InSc3N2As2 (P3m1)

InSc3N2As2 was built from GaAl3N2As2 (P3m1; itself made from AlN by substitution) by replacing Ga by In, then replacing Al by Sc.

Method
We optimised the atoms and lattice with plane-wave r2SCAN in our DFT code, keeping the symmetry. For comparison we relaxed it with PBEsol (our DFT code), the machine-learned potential PET-MAD-S 1.6 and r2SCAN-L (VASP).

Computing times, on virtual CPUs of a shared AMD EPYC server
Method | k-points | One run
r2SCAN (our DFT code) | 11×11×3 | 81 s on 1 CPU
PBEsol (our DFT code) | 11×11×3 | 49 s on 1 CPU
r2SCAN+SOC (our DFT code) | 11×11×3 | 2.9 min on 1 CPU
r2SCAN-L (VASP) | 11×11×3 | not given
HSE06 (our DFT code) | 10×10×3 | 73 s on 6 CPUs
PET-MAD-S 1.6 | n/a | under 1 s on 1 CPU
One run is the wall time to compute the 8-atom cell from scratch, at fixed geometry with those k-points, plus any analysis of its bands, orbitals and charges, which differs between methods.

r2SCAN-L is an orbital-free form of r2SCAN, which takes the density's Laplacian in place of the kinetic energy density. The density of states is a broadened average over interpolated bands, and can be 20% or more from the value at the Fermi level itself.

Structure
data_InSc3N2As2
_symmetry_space_group_name_H-M 'P3m1'
_symmetry_Int_Tables_number 156
_cell_length_a 3.822
_cell_length_b 3.822
_cell_length_c 12.983
_cell_angle_alpha 90
_cell_angle_beta 90
_cell_angle_gamma 120
loop_
_atom_site_label
_atom_site_fract_x
_atom_site_fract_y
_atom_site_fract_z
N1 0 0 0.1865
N2 0 0 0.6889
Sc1 0 0 0.5288
Sc2 0.3333 0.6667 0.73
Sc3 0 0 0.0273
In1 0.3333 0.6667 0.234
As1 0.3333 0.6667 0.4343
As2 0.3333 0.6667 0.9302

Properties
Property | r2SCAN | PBEsol | PET-MAD-S 1.6 | r2SCAN-L
Formation energy (eV/atom) | −0.889 | −0.713 | −0.906 | −0.840
Volume per atom (Å³) | 20.53 | 20.01 | 20.53 | 20.56
Bulk modulus (GPa) | n/a | n/a | 83 | n/a
Density of states at E_F (states/eV per atom) | 0.43 | 0.51 | n/a | 0.50
Highest phonon at Γ (cm⁻¹) | 611 | 559 | 595 | n/a

It has no band gap in r2SCAN, and the states at the Fermi level are mainly As p and Sc d.

Stability
At 0 K, r2SCAN finds no imaginary vibration at the zone centre, though PBEsol finds a vibration that is very soft or unstable.